Trigonal Ca4Ag3Bi from first principles

The starting structure is a calculated one from the Alexandria database (agm005943562).

Method
r2SCAN: meta-GGA DFT (our DFT code), gave the structure
HSE06: hybrid DFT (our DFT code), relaxed for itself
PBEsol: plane-wave DFT (our DFT code), relaxed for itself
PET-OMat-S: machine-learned potential, relaxed for itself

Computing times, on virtual CPUs of a shared AMD EPYC server
Method | k-points | One run
r2SCAN (our DFT code) | 9×9×9 | 97 s on 1 CPU
PBEsol (our DFT code) | 9×9×9 | 55 s on 1 CPU
r2SCAN+D3(BJ) (VASP) | 9×9×9 | not given
HSE06 (our DFT code) | 7×7×7 | 41 s on 12 CPUs
HISS (our DFT code) | 7×7×7 | 44 s on 12 CPUs
PET-OMat-S | n/a | under 1 s on 1 CPU
One run is the wall time to compute the 8-atom cell from scratch, at fixed geometry with those k-points, plus any analysis of its bands, orbitals and charges, which differs between methods.

HSE06 tends to make a metal's bands too wide and its moments too large, so a GGA is often nearer to measurement. The density of states is a broadened average over interpolated bands, and can be 20% or more from the value at the Fermi level itself.

Structure
data_Ca4Ag3Bi
_symmetry_space_group_name_H-M 'R-3m'
_symmetry_Int_Tables_number 166
_cell_length_a 5.205
_cell_length_b 5.205
_cell_length_c 27.376
_cell_angle_alpha 90
_cell_angle_beta 90
_cell_angle_gamma 120
loop_
_atom_site_label
_atom_site_fract_x
_atom_site_fract_y
_atom_site_fract_z
Ca1 0 0 0.1207
Ca2 0 0 0.3742
Ag1 0 0 0
Ag2 0 0 0.2631
Bi1 0 0 0.5

Properties
Property | Method and value
Formation energy (eV/atom) | r2SCAN gives −0.480, HSE06 gives −0.455, PBEsol gives −0.452, PET-OMat-S gives −0.465
Volume per atom (Å³) | r2SCAN gives 26.77, HSE06 gives 27.51, PBEsol gives 25.53, PET-OMat-S gives 27.28
Bulk modulus (GPa) | r2SCAN gives 36, HSE06 gives 34, PBEsol gives 41, PET-OMat-S gives 34
Density of states within 0.4 eV of E_F (states/eV per atom) | r2SCAN gives 0.49, HSE06 gives 0.42, PBEsol gives 0.53
Shear modulus (GPa) | r2SCAN gives 18, HSE06 gives 16, PBEsol gives 18, PET-OMat-S gives 17
Debye temperature from elasticity (K) | r2SCAN gives 201, HSE06 gives 194, PBEsol gives 204, PET-OMat-S gives 196

It has no band gap in r2SCAN. It has none in HSE06 or HISS either.

Stability
At 0 K, PBEsol finds no imaginary vibration at the zone centre.